Relaxed structures: TiWAlC

The amount of Zn in TiWAlC was varied, by putting it in place of one Al atom in cells of 32 and 16 atoms. In each cell the atoms and the lattice relaxed.

Zn substituting for Al in TiWAlC (P-3m1), 12.5% Zn, relaxed in LDA (Quantum ESPRESSO):
{"group": "P3m1", "cell": {"a": 5.958, "c": 13.457}, "sites": [["Al", "1b", "1/3", "2/3", 0.2505], ["Al", "3d", 0.3335, 0.1667, 0.2506], ["Al", "3d", 0.5005, 0.0009, 0.7492], ["C", "1c", "2/3", "1/3", 0.5001], ["C", "1c", "2/3", "1/3", 0.9996], ["C", "3d", 0.1666, 0.3332, 0.9998], ["C", "3d", 0.1668, 0.3336, 0.4998], ["Ti", "1a", 0, 0, 0.085], ["Ti", "1b", "1/3", "2/3", 0.9159], ["Ti", "3d", 0.3331, 0.1665, 0.9148], ["Ti", "3d", 0.5002, 0.0004, 0.0852], ["W", "1a", 0, 0, 0.4088], ["W", "1b", "1/3", "2/3", 0.5911], ["W", "3d", 0.3333, 0.1666, 0.5903], ["W", "3d", 0.5, 0.0001, 0.409], ["Zn", "1a", 0, 0, 0.7525]]}

Zn substituting for Al in TiWAlC (P-3m1), 25% Zn, relaxed in LDA (Quantum ESPRESSO):
16
Lattice="1.4921 -2.5845 0 1.4921 2.5845 0 0 0 26.7827" pbc="T T T"
C 0 0 0.008
Ti 1.492 -0.861 1.151
Al 1.492 0.861 3.376
W 1.492 -0.861 5.514
C 0 0 6.726
W 1.492 0.861 7.916
Zn 1.492 -0.861 10.073
Ti 1.492 0.861 12.223
C 0 0 13.349
Ti 1.492 -0.861 14.509
Al 1.492 0.861 16.724
W 1.492 -0.861 18.861
C 0 0 20.077
W 1.492 0.861 21.294
Al 1.492 -0.861 23.422
Ti 1.492 0.861 25.647
